Relaxed structures from a DFT study of Al on Ti's site in BaTiO3 (R3m)

They can include metastable forms and reference structures, such as a clean host or a free molecule. Learned potentials proposed many of the starting structures, and made any amorphous part.

A periodic cell (AlBa12O36Ti11, charge -1), relaxed in r2SCAN:
60
Lattice="-5.6797 6.5584 -4.6628 2.8399 8.198 4.6628 5.6797 6.5584 -4.6628" pbc="T T T"
Ba 0.004 13.117 -9.28
Ba -0.002 9.861 -6.978
O -2.836 9.803 -6.901
O 2.837 9.813 -6.896
O -1.415 12.304 -6.932
O 1.418 12.303 -6.929
O 0.001 14.76 -6.933
O 1.457 17.234 -6.9
Al 0 13.127 -5.834
Ba -2.841 11.469 -4.662
O -2.832 6.542 -4.578
O 2.842 6.548 -4.573
Ba 0.006 6.551 -4.641
O -4.277 9.029 -4.584
O -1.392 9.035 -4.568
O 1.394 9.045 -4.562
O 4.28 9.034 -4.574
O 0.005 11.478 -4.596
Ba 2.849 11.469 -4.649
O -1.41 13.934 -4.611
O 1.413 13.937 -4.611
O 4.221 13.954 -4.563
O 2.834 16.369 -4.571
O 1.407 18.871 -4.588
Ti 0.004 9.864 -3.58
Ti 2.804 14.739 -3.587
Ti -2.906 4.952 -3.511
Ti 2.909 4.96 -3.52
Ti 5.674 9.763 -3.521
Ba -0.004 3.289 -2.327
Ba -2.847 8.186 -2.322
Ba 2.848 8.204 -2.32
Ba 0.003 13.11 -2.305
Ba 5.674 13.105 -2.319
O 1.396 15.585 -2.251
O -1.395 5.753 -2.232
O 1.399 5.756 -2.235
O 0.002 8.166 -2.22
O -1.438 10.677 -2.244
O 1.441 10.688 -2.233
O 4.227 10.686 -2.229
O -2.823 13.099 -2.244
O 2.827 13.109 -2.247
O -1.39 15.581 -2.248
O 4.283 15.592 -2.237
Ti 5.685 16.379 -1.25
Ti 0 6.534 -1.222
Ti -2.838 11.479 -1.236
Ti 2.837 11.505 -1.201
Ti -0.004 16.387 -1.238
Ba 0.009 9.843 0.006
Ba 5.676 9.854 -0.006
O 0.001 4.902 0.097
O 1.459 7.391 0.103
O 2.851 9.801 0.1
O -1.398 12.305 0.086
O 1.398 12.312 0.097
O 4.286 12.319 0.098
Ti 2.875 8.172 1.074
O 1.398 9.03 2.428

A periodic cell (AlBa12O36Ti11, charge +1), relaxed in r2SCAN:
60
Lattice="-5.6797 6.5584 -4.6628 2.8399 8.198 4.6628 5.6797 6.5584 -4.6628" pbc="T T T"
Ba -0.028 9.855 -6.962
O 1.43 12.296 -6.957
O -2.839 9.803 -6.915
O 2.856 9.818 -6.886
O 1.458 17.232 -6.905
Al 0.085 13.164 -6.117
Ti 2.69 8.297 -5.791
O -0.288 12.056 -4.665
O -1.069 13.412 -4.666
O 1.541 14.021 -4.655
O -2.81 6.544 -4.564
Ba -0.024 6.548 -4.634
O 2.806 6.533 -4.589
O 4.267 9.026 -4.576
O -1.36 9.094 -4.579
O 1.413 9.084 -4.609
Ba 2.792 11.514 -4.615
O 4.298 13.975 -4.569
Ba -0.007 16.379 -4.633
O 2.876 16.426 -4.564
Ti 2.829 14.77 -3.601
Ti 2.919 5.015 -3.485
Ti 5.632 9.738 -3.512
Ti -0.057 9.7 -3.275
O 4.293 5.755 -2.42
Ba 0.009 3.274 -2.325
O 1.409 5.749 -2.254
Ba -2.846 8.183 -2.321
O 0.009 8.205 -2.258
Ba 2.836 8.197 -2.253
O 5.671 8.208 -2.294
O -1.413 10.645 -2.261
O 1.369 10.653 -2.33
O 4.232 10.661 -2.27
O 2.844 13.087 -2.251
Ba 5.649 13.118 -2.29
O -1.377 15.54 -2.269
O -1.374 5.759 -2.219
O -2.807 13.089 -2.245
Ba 0.045 13.128 -2.234
O 1.414 15.602 -2.25
O 4.297 15.618 -2.219
Ti -2.904 11.486 -1.189
Ti 2.901 11.549 -1.161
Ti 0.012 16.397 -1.247
Ti -0.018 6.426 -1.116
Ba 2.781 4.867 0.028
O 4.223 12.258 0.028
O 7.074 12.281 0.041
O 1.377 2.469 0.075
O -0.033 4.928 0.057
O 1.505 7.347 0.101
O 2.918 9.677 0.078
Ba -0.006 9.863 0.073
O -1.381 12.321 0.092
O 1.42 12.27 0.09
Ti -0.052 13.142 1.136
Ti 2.666 8.248 1.293
O 1.439 9.003 2.386
Ba 2.851 8.207 4.65

A periodic cell (AlBa26O78Ti25, charge -1), relaxed in r2SCAN:
130
Lattice="-2.8399 11.4772 -4.6628 -8.5196 -1.6396 -9.3255 -5.6797 6.5584 9.3255" pbc="T T T"
Ba -11.36 9.836 -13.939
O -9.92 4.109 -11.55
O -9.948 9.022 -11.583
Al -11.36 9.839 -10.508
O -11.36 8.204 -9.258
Ba -8.53 8.2 -9.325
O -12.773 10.655 -9.26
O -9.946 10.655 -9.261
O -8.521 3.261 -9.218
O -9.969 5.765 -9.216
O -7.134 10.669 -9.217
O -14.191 13.081 -9.215
Ti -8.52 1.567 -8.185
Ti -11.358 6.596 -8.249
Ti -8.552 11.459 -8.25
Ba -8.524 4.915 -6.99
Ba -11.356 9.84 -6.983
Ba -5.687 9.839 -6.967
O -8.52 -0.007 -6.918
O -9.969 2.479 -6.881
O -7.066 2.485 -6.881
O -11.362 4.893 -6.882
O -5.677 4.902 -6.883
O -12.799 7.402 -6.892
O -9.92 7.402 -6.892
O -7.123 7.393 -6.888
O -8.531 9.817 -6.899
O -12.755 12.301 -6.897
O -9.969 12.302 -6.891
Ti -11.359 3.284 -5.9
Ti -5.677 3.285 -5.9
Ti -8.503 8.207 -5.891
Ti -11.377 13.123 -5.888
Ba -8.518 1.63 -4.659
Ba -11.358 6.561 -4.655
Ba -8.512 11.469 -4.652
O -5.688 1.608 -4.555
O -9.917 4.113 -4.553
O -7.121 4.113 -4.553
O -8.524 6.53 -4.558
Ba -5.682 6.574 -4.644
O -12.759 9.032 -4.556
O -9.967 9.032 -4.556
O -7.085 9.032 -4.562
O -4.285 9.029 -4.565
O -11.361 11.449 -4.555
Ba -14.197 11.492 -4.646
O -5.685 11.461 -4.568
O -15.601 13.945 -4.568
O -12.801 13.945 -4.561
O -9.911 13.949 -4.556
O -4.237 4.113 -4.55
Ti -8.519 4.916 -3.569
Ti -2.839 4.921 -3.564
Ti -11.364 9.835 -3.567
Ti -5.619 9.875 -3.525
Ti -14.264 14.789 -3.521
Ba -11.356 3.273 -2.305
Ba -5.683 3.27 -2.317
Ba -14.2 8.199 -2.304
Ba -8.51 8.205 -2.328
Ba -2.836 8.222 -2.313
O -4.255 10.662 -2.256
Ba -11.377 13.124 -2.325
Ba -5.659 13.104 -2.316
O -4.235 0.838 -2.225
O -8.52 3.252 -2.225
O -2.841 3.257 -2.225
O -7.079 5.747 -2.22
O -4.284 5.748 -2.218
O -12.755 5.754 -2.226
O -9.959 5.753 -2.228
O -11.357 8.175 -2.228
O -5.685 8.16 -2.22
O -12.801 10.665 -2.226
O -9.926 10.674 -2.222
O -7.138 10.676 -2.22
O -14.198 13.078 -2.22
O -8.526 13.094 -2.221
O -12.745 15.596 -2.221
Ti -2.84 1.635 -1.236
Ti -11.362 6.554 -1.237
Ti -5.68 6.551 -1.237
Ti -14.202 11.454 -1.224
Ti -8.528 11.477 -1.239
Ba -8.532 4.907 0.019
Ba -2.826 4.92 0.02
Ba -11.374 9.833 0.019
Ba -5.671 9.845 -0.001
Ba -8.514 14.756 0.015
O -4.283 2.474 0.111
O -1.4 2.476 0.098
O -11.356 4.9 0.094
O -5.678 4.893 0.114
O -12.795 7.393 0.094
O -9.915 7.394 0.11
O -7.124 7.391 0.111
O -4.235 7.404 0.108
O -8.522 9.814 0.11
O -12.752 12.315 0.109
O -9.96 12.314 0.112
O -7.067 12.309 0.107
O -11.359 14.737 0.108
Ti -5.676 3.275 1.098
Ti -8.522 8.197 1.093
Ti -11.358 13.121 1.094
Ti -5.648 13.099 1.074
Ba -5.675 6.564 2.347
Ba -8.512 11.48 2.345
O -7.12 4.116 2.443
O -4.239 4.115 2.444
Ba -11.383 6.546 2.35
O -8.517 6.537 2.443
O -9.958 9.036 2.443
O -7.073 9.036 2.444
O -5.67 11.455 2.433
O -9.918 13.951 2.437
O -7.128 13.951 2.438
O -8.52 16.375 2.436
Ti -8.516 4.92 3.428
Ti -5.68 9.841 3.426
Ti -8.516 14.761 3.425
Ba -8.526 8.197 4.679
O -7.078 5.757 4.778
O -4.283 5.751 4.777
O -5.677 8.175 4.769
O -7.121 10.675 4.77
O -8.522 13.092 4.772
Ti -5.679 6.559 5.763
O -7.122 7.394 7.099

A periodic cell (AlBa26O78Ti25, charge +1), relaxed in r2SCAN:
130
Lattice="-2.8399 11.4772 -4.6628 -8.5196 -1.6396 -9.3255 -5.6797 6.5584 9.3255" pbc="T T T"
O -9.971 9.018 -11.604
O -9.945 4.133 -11.512
Al -11.344 9.872 -10.811
Ba -8.58 8.229 -9.286
O -11.667 8.795 -9.314
O -12.447 10.136 -9.318
O -9.83 10.746 -9.26
O -8.568 3.29 -9.184
O -10.045 5.875 -9.189
O -7.095 10.69 -9.204
O -14.155 13.046 -9.231
Ti -8.549 1.602 -8.2
Ti -8.539 11.488 -8.235
Ti -11.391 6.371 -7.957
Ba -5.722 9.865 -6.966
O -8.56 0.013 -6.937
O -7.099 2.479 -6.863
O -11.388 4.915 -6.876
Ba -8.531 4.913 -6.946
O -5.713 4.902 -6.863
O -12.82 7.42 -6.863
O -10.005 7.42 -6.908
O -7.16 7.39 -6.884
O -8.542 9.82 -6.884
Ba -11.341 9.855 -6.883
O -12.785 12.268 -6.928
O -9.995 12.324 -6.866
O -10 2.484 -6.848
Ti -5.718 3.264 -5.869
Ti -11.396 13.131 -5.865
Ti -11.372 3.118 -5.763
Ti -8.484 8.246 -5.845
Ba -8.512 1.594 -4.622
Ba -11.371 6.564 -4.593
Ba -5.732 6.56 -4.615
O -7.15 8.999 -4.59
O -4.305 8.996 -4.601
O -5.733 11.436 -4.574
Ba -14.227 11.494 -4.563
Ba -8.546 11.493 -4.635
O -15.632 13.941 -4.559
O -12.837 13.938 -4.557
O -5.672 1.666 -4.538
O -9.953 4.096 -4.528
O -7.159 4.097 -4.532
O -4.249 4.143 -4.529
O -8.564 6.511 -4.545
O -12.781 9.046 -4.526
O -9.994 9.04 -4.528
O -11.388 11.457 -4.527
O -9.944 13.957 -4.537
Ti -8.557 4.907 -3.553
Ti -2.876 4.934 -3.535
Ti -11.389 9.838 -3.538
Ti -5.686 9.936 -3.465
Ti -14.283 14.776 -3.529
O -4.27 10.662 -2.409
Ba -11.388 3.295 -2.261
Ba -5.709 3.288 -2.292
Ba -14.227 8.218 -2.288
Ba -8.536 8.199 -2.31
Ba -2.879 8.2 -2.252
Ba -11.405 13.133 -2.303
Ba -5.715 13.103 -2.292
O -4.248 0.867 -2.198
O -8.559 3.246 -2.202
O -2.862 3.28 -2.208
O -12.771 5.769 -2.219
O -9.986 5.758 -2.207
O -7.092 5.753 -2.195
O -4.298 5.762 -2.192
O -11.376 8.186 -2.205
O -5.705 8.169 -2.211
O -12.832 10.686 -2.189
O -9.929 10.681 -2.196
O -7.128 10.662 -2.234
O -14.229 13.1 -2.195
O -8.537 13.084 -2.186
O -12.778 15.603 -2.208
Ti -2.868 1.663 -1.231
Ti -11.38 6.567 -1.219
Ti -5.71 6.569 -1.21
Ti -14.227 11.478 -1.194
Ti -8.576 11.483 -1.202
Ba -0.024 0.032 -0.025
Ba -8.556 4.913 0.035
Ba -2.864 4.911 0.048
Ba -11.4 9.844 0.042
O -1.432 2.489 0.116
O -11.385 4.898 0.106
O -5.694 4.899 0.149
O -12.83 7.416 0.105
O -9.945 7.399 0.121
O -7.156 7.388 0.131
O -8.546 9.819 0.126
Ba -5.76 9.801 0.053
O -12.786 12.322 0.133
O -9.973 12.313 0.128
O -7.017 12.306 0.136
O -11.397 14.735 0.129
Ba -8.583 14.758 0.053
O -4.302 2.479 0.151
O -4.254 7.467 0.157
Ti -5.717 3.286 1.124
Ti -8.566 8.19 1.11
Ti -11.407 13.119 1.121
Ti -5.883 13.141 1.38
Ba -5.729 6.537 2.379
Ba -11.381 6.565 2.353
Ba -8.595 11.46 2.392
O -5.687 11.495 2.443
O -7.116 13.922 2.424
O -7.145 4.11 2.467
O -4.251 4.109 2.495
O -8.539 6.545 2.451
O -9.985 9.039 2.453
O -7.085 9.056 2.467
O -9.933 13.948 2.459
O -8.541 16.359 2.458
Ti -8.572 4.927 3.449
Ti -5.716 9.822 3.482
Ti -8.686 14.827 3.557
Ba -8.544 8.21 4.697
O -4.292 5.738 4.803
O -7.077 5.765 4.788
O -5.688 8.19 4.77
O -7.131 10.688 4.782
O -8.537 13.116 4.798
Ti -5.7 6.562 5.768
O -7.14 7.409 7.107

A periodic cell (AlBa12O36Ti11, charge +1), relaxed in HSE06:
60
Lattice="-5.6797 6.5584 -4.6628 2.8399 8.198 4.6628 5.6797 6.5584 -4.6628" pbc="T T T"
Ba -0.042 9.856 -6.982
O 1.421 12.297 -6.961
O -2.844 9.778 -6.896
O 2.845 9.808 -6.858
O 1.481 17.238 -6.89
Al 0.03 13.136 -6.188
Ti 2.672 8.319 -5.806
Ba -2.877 11.414 -4.65
O -0.299 12.098 -4.675
O -1.047 13.402 -4.682
Ba 0.002 16.386 -4.666
Ba -0.02 6.532 -4.633
O 2.794 6.514 -4.58
O 4.281 9.026 -4.563
O 1.418 9.093 -4.583
Ba 2.79 11.528 -4.627
O 1.586 14.054 -4.608
O -2.808 6.533 -4.549
O -1.327 9.112 -4.539
O 4.306 14 -4.541
O 2.892 16.437 -4.549
Ti 2.927 5.005 -3.557
Ti 5.634 9.718 -3.564
Ti 2.861 14.8 -3.628
Ti -0.047 9.659 -3.263
O 4.266 5.738 -2.446
Ba -2.862 8.175 -2.335
Ba 2.827 8.197 -2.257
O 5.661 8.21 -2.307
O 1.377 10.664 -2.304
Ba 0.05 13.12 -2.255
Ba 5.643 13.105 -2.298
O -1.37 5.773 -2.186
O 1.38 5.755 -2.221
O 0.012 8.209 -2.242
O -1.408 10.649 -2.239
O 4.211 10.67 -2.246
O -2.802 13.081 -2.229
O 2.849 13.074 -2.227
O -1.357 15.54 -2.249
O 1.408 15.613 -2.221
O 4.307 15.638 -2.184
Ti 0.013 16.386 -1.292
Ti -2.888 11.475 -1.247
Ti 2.917 11.553 -1.208
Ti -0.02 6.387 -1.133
O 4.216 12.253 0.042
O 7.051 12.288 0.042
Ba -2.827 14.747 -0.033
O 1.353 2.479 0.09
O -0.033 4.928 0.072
O 1.519 7.346 0.137
O 2.929 9.644 0.112
Ba -0.003 9.885 0.064
O -1.371 12.331 0.105
O 1.397 12.284 0.116
Ti -0.058 13.142 1.087
Ti 2.629 8.256 1.293
Ba 2.846 11.48 2.308
O 1.431 9.005 2.396

A periodic cell (AlBa12O36Ti11, charge -1), relaxed in HSE06:
60
Lattice="-5.6797 6.5584 -4.6628 2.8399 8.198 4.6628 5.6797 6.5584 -4.6628" pbc="T T T"
Ba 0.002 13.119 -9.289
Ba 0.002 9.87 -6.994
O -2.836 9.788 -6.88
O 2.841 9.798 -6.878
O -1.415 12.298 -6.927
O 1.418 12.303 -6.928
O 0 14.763 -6.926
O 1.469 17.248 -6.878
Al 0 13.123 -5.902
Ba 0.001 6.554 -4.654
Ba 2.838 11.475 -4.677
O -2.835 6.528 -4.556
O -4.288 9.035 -4.563
O 0.001 11.461 -4.582
O -1.423 13.941 -4.594
O 1.427 13.947 -4.594
O 2.83 16.357 -4.552
O 1.397 18.88 -4.565
O 2.84 6.535 -4.55
O -1.379 9.048 -4.547
O 4.293 9.039 -4.549
O 1.382 9.054 -4.535
O 4.205 13.96 -4.539
Ti 5.677 9.769 -3.569
Ti 0.003 9.862 -3.615
Ti 2.804 14.745 -3.624
Ba -2.861 8.183 -2.339
Ba 2.863 8.195 -2.33
Ba 0.005 13.111 -2.332
Ba 5.675 13.104 -2.337
O -1.38 5.756 -2.212
O 1.383 5.758 -2.214
O 0.001 8.153 -2.192
O -1.443 10.688 -2.22
O 1.447 10.695 -2.207
O 4.214 10.698 -2.205
O -2.82 13.085 -2.225
O 2.824 13.098 -2.222
O -1.376 15.583 -2.224
O 1.385 15.587 -2.226
O 4.296 15.598 -2.21
Ti 0 6.534 -1.26
Ti -2.835 11.481 -1.282
Ti -0.002 16.385 -1.283
Ti 5.683 16.382 -1.285
Ti 2.834 11.506 -1.246
Ba 2.845 4.914 -0.03
Ba 0.009 9.841 -0.008
Ba 5.674 9.846 -0.033
O 0.002 4.892 0.121
O 1.477 7.393 0.126
O 2.853 9.784 0.121
O -1.388 12.312 0.109
O 1.389 12.318 0.121
O 4.293 12.327 0.119
Ti 2.876 8.172 1.042
Ti -0.061 13.146 1.103
Ti 5.742 13.153 1.094
Ba 2.841 11.483 2.318
O 1.383 9.038 2.451

A periodic cell (AlBa12O36Ti11, net moment 1 μB), relaxed in HSE06:
60
Lattice="-5.6797 6.5584 -4.6628 2.8399 8.198 4.6628 5.6797 6.5584 -4.6628" pbc="T T T"
Ba -0.001 13.124 -9.294
O 2.862 9.774 -6.892
O -2.817 9.861 -6.879
O 1.516 12.249 -6.904
O -1.256 12.446 -6.859
O 1.426 17.196 -6.868
O -0.05 14.549 -6.849
Al 0.133 13.042 -5.751
Ba 2.865 11.461 -4.677
O -2.832 6.533 -4.561
O 2.835 6.528 -4.552
O -1.378 9.066 -4.556
O 1.376 9.056 -4.555
O 0.022 11.488 -4.597
O 1.422 13.918 -4.595
O 4.209 13.964 -4.562
O 2.822 16.34 -4.556
O 4.302 9.042 -4.546
O -1.452 13.95 -4.476
Ti 0.011 9.855 -3.63
Ti 5.665 9.884 -3.625
Ti 2.826 14.738 -3.631
Ba -2.846 8.187 -2.358
Ba 5.66 13.116 -2.351
Ba 2.848 18.041 -2.353
Ba 2.862 8.209 -2.328
Ba -0.019 13.13 -2.294
O -1.336 5.764 -2.231
O 1.42 5.775 -2.226
O 0.002 8.175 -2.233
O -1.471 10.692 -2.23
O 1.437 10.689 -2.24
O 4.231 10.67 -2.225
O -2.873 13.064 -2.203
O 2.828 13.085 -2.242
O -1.392 15.637 -2.204
O 1.362 15.613 -2.232
O 4.284 15.592 -2.228
Ti 0.02 6.58 -1.301
Ti -2.861 11.47 -1.278
Ti 2.771 11.501 -1.264
Ti -0.013 16.413 -1.277
Ti 5.683 16.372 -1.288
Ba 2.854 4.943 -0.013
Ba 5.649 9.818 -0.02
Ba 0 9.857 -0.011
Ba 2.813 14.757 -0.027
O 1.387 2.496 0.127
O 0.007 4.887 0.105
O 1.449 7.392 0.107
O 2.839 9.79 0.109
O -1.382 12.313 0.109
O 1.431 12.296 0.072
O 4.302 12.325 0.102
O 7.059 12.319 0.119
Ti 5.645 13.103 1.03
Ti 2.838 8.189 1.052
Ti -0.083 13.158 1.127
Ba 2.817 11.484 2.301
O 1.382 9.021 2.455

A periodic cell (AlBa12O36Ti11, charge +1), relaxed in DD-RSH-CAM:
60
Lattice="-5.6797 6.5584 -4.6628 2.8399 8.198 4.6628 5.6797 6.5584 -4.6628" pbc="T T T"
Ba -0.05 9.854 -6.981
O 1.403 12.309 -6.976
O -2.848 9.767 -6.889
O 1.5 17.234 -6.885
O 2.831 9.808 -6.85
Al -0.022 13.111 -6.25
Ti 2.67 8.324 -5.799
Ba -2.869 11.419 -4.656
O -0.283 12.119 -4.712
O -1.025 13.408 -4.718
Ba 0.009 16.368 -4.671
O -2.813 6.538 -4.55
Ba -0.024 6.53 -4.627
O 2.788 6.5 -4.583
O 4.276 9.026 -4.567
O 1.425 9.082 -4.573
Ba 2.78 11.544 -4.633
O 1.622 14.077 -4.554
O -1.314 9.12 -4.518
O 4.318 14.005 -4.531
O 2.907 16.451 -4.546
Ti 5.627 9.712 -3.573
Ti 2.892 14.816 -3.613
Ti -0.043 9.651 -3.257
O 4.25 5.73 -2.463
Ba -2.871 8.171 -2.324
Ba 2.818 8.192 -2.258
O 5.652 8.199 -2.324
O 1.379 10.665 -2.299
Ba 0.059 13.123 -2.275
Ba 5.651 13.098 -2.302
O -1.377 5.784 -2.172
O 1.367 5.756 -2.212
O 0.01 8.209 -2.233
O -1.401 10.653 -2.238
O 4.204 10.667 -2.237
O -2.796 13.077 -2.23
O 2.858 13.065 -2.21
O -1.352 15.54 -2.244
O 1.407 15.624 -2.206
O 4.303 15.645 -2.175
Ti 0.007 16.38 -1.294
Ti -2.868 11.462 -1.249
Ti 2.92 11.55 -1.212
Ti -0.018 6.385 -1.126
O 4.214 12.246 0.048
O 7.045 12.287 0.038
O 1.344 2.487 0.092
O -0.036 4.923 0.075
O 1.523 7.346 0.144
O 2.926 9.633 0.122
Ba 0.003 9.892 0.068
O -1.368 12.343 0.103
O 1.384 12.296 0.126
Ti -0.062 13.15 1.081
Ti 5.761 13.183 1.079
Ti 2.623 8.253 1.297
Ba 2.839 11.484 2.306
O 1.43 9.004 2.398
Ba 2.851 8.187 4.61

A periodic cell (AlBa12O36Ti11, charge -1), relaxed in DD-RSH-CAM:
60
Lattice="-5.6797 6.5584 -4.6628 2.8399 8.198 4.6628 5.6797 6.5584 -4.6628" pbc="T T T"
Ba 0.001 13.123 -9.28
Ba 0.002 9.88 -7
O -2.834 9.775 -6.88
O 2.837 9.79 -6.875
O -1.412 12.3 -6.922
O 1.416 12.304 -6.924
O 0 14.765 -6.923
O 1.477 17.251 -6.877
Al 0 13.126 -5.92
Ba 2.833 11.483 -4.685
O -2.834 6.521 -4.557
O 2.839 6.528 -4.552
O 4.294 9.047 -4.552
O 0.002 11.448 -4.572
O -1.433 13.946 -4.584
O 1.438 13.954 -4.583
O -1.372 9.043 -4.541
O 1.378 9.052 -4.53
O 4.205 13.963 -4.532
O 2.834 16.352 -4.547
Ti 5.676 9.766 -3.578
Ti 0.004 9.859 -3.616
Ti 2.809 14.747 -3.626
Ba -2.866 8.175 -2.34
Ba 2.87 8.188 -2.334
Ba 0.012 13.108 -2.344
Ba 5.67 13.105 -2.343
O -1.376 5.758 -2.207
O 1.378 5.759 -2.209
O 0.001 8.142 -2.188
O -1.45 10.688 -2.22
O 1.455 10.696 -2.203
O 4.204 10.704 -2.2
O -2.819 13.082 -2.224
O 2.824 13.094 -2.218
O -1.375 15.583 -2.224
O 1.382 15.591 -2.224
O 4.299 15.605 -2.206
Ti 0.001 6.53 -1.262
Ti -2.833 11.483 -1.284
Ti -0.002 16.384 -1.287
Ti 5.684 16.383 -1.287
Ti 2.833 11.513 -1.248
Ba 2.849 4.917 -0.042
Ba 0.008 9.843 -0.012
Ba 5.674 9.84 -0.042
Ba 2.843 14.743 0.005
O 1.386 2.481 0.098
O 0 4.88 0.125
O 1.476 7.395 0.131
O 2.847 9.78 0.126
O -1.383 12.316 0.107
O 1.379 12.322 0.128
O 4.306 12.331 0.124
O 7.068 12.326 0.096
Ti 2.872 8.174 1.037
Ti -0.065 13.15 1.099
Ti 5.747 13.159 1.091
Ba 2.84 11.489 2.31
O 1.38 9.04 2.454

A periodic cell (AlBa12O36Ti11, net moment 1 μB), relaxed in DD-RSH-CAM:
60
Lattice="-5.6797 6.5584 -4.6628 2.8399 8.198 4.6628 5.6797 6.5584 -4.6628" pbc="T T T"
O 2.86 9.749 -6.889
O -2.826 9.869 -6.877
O 1.549 12.239 -6.907
O 1.424 17.207 -6.868
O -1.213 12.442 -6.826
O -0.033 14.524 -6.844
Al 0.226 13.029 -5.782
Ba -2.81 11.52 -4.662
Ba 2.891 11.453 -4.679
O -2.833 6.526 -4.556
Ba 5.67 6.573 -4.626
O -1.362 9.081 -4.556
O 1.38 9.053 -4.557
O 0.046 11.49 -4.61
O 1.434 13.902 -4.596
O 4.203 13.967 -4.556
O 2.815 16.328 -4.552
O 2.831 6.509 -4.545
O 4.314 9.041 -4.546
O -4.285 9.058 -4.53
Ti 0.032 9.859 -3.635
Ti 5.685 9.875 -3.624
Ti 2.836 14.734 -3.631
Ba -2.831 8.198 -2.361
Ba 5.654 13.108 -2.355
Ba 2.852 18.027 -2.362
Ba 2.892 8.205 -2.323
Ba -0.037 13.139 -2.315
O -1.313 5.768 -2.23
O 1.432 5.773 -2.227
O 0.015 8.172 -2.241
O -1.483 10.706 -2.23
O 1.432 10.69 -2.245
O 4.216 10.671 -2.224
O -2.897 13.063 -2.186
O 2.819 13.081 -2.239
O 1.346 15.621 -2.23
O 4.278 15.586 -2.228
O -1.401 15.663 -2.189
Ti 0.04 6.584 -1.306
Ti -2.867 11.478 -1.278
Ti 2.765 11.5 -1.269
Ti -0.017 16.432 -1.289
Ti 5.678 16.371 -1.287
Ba 5.638 9.782 -0.041
Ba -0.015 9.862 -0.026
Ba 2.806 14.763 -0.032
O 0.015 4.874 0.109
O 1.421 7.395 0.104
O 2.807 9.802 0.114
O -1.386 12.32 0.114
O 1.419 12.301 0.067
O 4.282 12.317 0.092
O 7.041 12.313 0.13
O 4.168 7.426 0.237
Ti 5.608 13.083 1.012
Ti 2.799 8.21 1.064
Ti -0.075 13.164 1.106
Ba 2.804 11.49 2.304
O 1.37 9.017 2.461
